Relaxed structures: Fe7Co

Biaxial strain was applied to Fe7Co in the (100) plane. Positive strain is tensile. Indices refer to the conventional cell of the ordered crystal (P2/m). On the cubic axes of the simpler crystal in which Fe and Co aren't told apart, (100) is of the type {655}. The atoms and the rest of the lattice relaxed, so that the only stress is the imposed one.

Fe7Co (P2/m), -0.8% biaxial strain in the (100) plane, spin-polarized, relaxed in PBE (VASP):
{"group": "P2/m", "cell": {"a": 2.477, "b": 3.98, "c": 9.252, "beta": 94.96}, "sites": [["Co", "1b", 0, 0.5, 0], ["Fe", "1h", 0.5, 0.5, 0.5], ["Fe", "2m", 0.1268, 0, 0.3744], ["Fe", "2m", 0.3726, 0, 0.1245], ["Fe", "2n", 0.2463, 0.5, 0.7505]]}

Fe7Co (P2/m), +0.8% biaxial strain in the (100) plane, spin-polarized, relaxed in PBE (VASP):
{"group": "P2/m", "cell": {"a": 2.448, "b": 4.045, "c": 9.401, "beta": 95.24}, "sites": [["Co", "1b", 0, 0.5, 0], ["Fe", "1h", 0.5, 0.5, 0.5], ["Fe", "2m", 0.127, 0, 0.3742], ["Fe", "2m", 0.3724, 0, 0.1243], ["Fe", "2n", 0.2451, 0.5, 0.7508]]}

Fe7Co (P2/m), +1.6% biaxial strain in the (100) plane, spin-polarized, relaxed in PBE (VASP):
{"group": "P2/m", "cell": {"a": 2.437, "b": 4.077, "c": 9.476, "beta": 95.39}, "sites": [["Co", "1b", 0, 0.5, 0], ["Fe", "1h", 0.5, 0.5, 0.5], ["Fe", "2m", 0.1271, 0, 0.3741], ["Fe", "2m", 0.3721, 0, 0.1242], ["Fe", "2n", 0.2444, 0.5, 0.7509]]}

Fe7Co (P2/m), +1.6% biaxial strain in the (100) plane, other dimensions held, spin-polarized, relaxed in PBE (VASP):
{"group": "P2/m", "cell": {"a": 2.462, "b": 4.077, "c": 9.476, "beta": 95.18}, "sites": [["Co", "1b", 0, 0.5, 0], ["Fe", "1h", 0.5, 0.5, 0.5], ["Fe", "2m", 0.1265, 0, 0.3741], ["Fe", "2m", 0.3715, 0, 0.1241], ["Fe", "2n", 0.2451, 0.5, 0.7509]]}
